Computed properties of CdGe4Te5 (I4/mmm)

CdGe4Te5 was built from CdSn4Te5 (I4/mmm; itself made from PbSn4Te5 by substitution) by replacing Sn by Ge.

How was it computed?
r2SCAN: meta-GGA DFT (our DFT code), gave the structure
PBEsol: plane-wave DFT (our DFT code), relaxed for itself
PET-OMat-S: machine-learned potential, relaxed for itself
HSEsol: hybrid DFT (our DFT code), relaxed for itself

Computing times, on virtual CPUs of a shared AMD EPYC server
Method | k-points | One run
r2SCAN (our DFT code) | 7×7×7 | 94 s on 1 CPU
PBEsol (our DFT code) | 7×7×7 | 68 s on 1 CPU
revTPSS (VASP) | 7×7×7 | not given
HSE06 (our DFT code) | 7×7×7 | 30 s on 16 CPUs
HSEsol (our DFT code) | 7×7×7 | 39 s on 16 CPUs
PET-OMat-S | n/a | under 1 s on 1 CPU
One run is the wall time to compute the 10-atom cell from scratch, at fixed geometry with those k-points, plus any analysis of its bands, orbitals and charges, which differs between methods.

A machine-learned potential finds that this structure, once disturbed, distorts and gains at least 22 meV per atom. HSEsol is HSE06's screened hybrid on PBEsol in place of PBE.

Where are the atoms?
The crystal is tetragonal, I4/mmm (No. 139), with a = 4.235 Å, c = 30.002 Å. Its sites are Cd 2a (0, 0, 0); Ge 4e (0, 0, 0.3988), 4e (0, 0, 0.1995); Te 4e (0, 0, 0.1014), 2b (0, 0, 1/2), 4e (0, 0, 0.3005). Cd has 6 Te at 2.99 to 3.04 Å; Ge has 6 Te at 2.94 to 3.04 Å.

What does the calculation predict?
Formation energy (eV/atom): r2SCAN gives −0.080, PBEsol gives −0.128, PET-OMat-S gives −0.121
Volume per atom (Å³): r2SCAN gives 26.90, PBEsol gives 25.92, PET-OMat-S gives 27.53, HSEsol gives 25.87
Highest TO phonon at Γ (cm⁻¹): r2SCAN gives 138, PBEsol gives 138, PET-OMat-S gives 128

It has no band gap in r2SCAN.

What is known of its stability?
At 0 K, r2SCAN finds it unstable, with imaginary vibration at the zone centre (down to 106i cm⁻¹).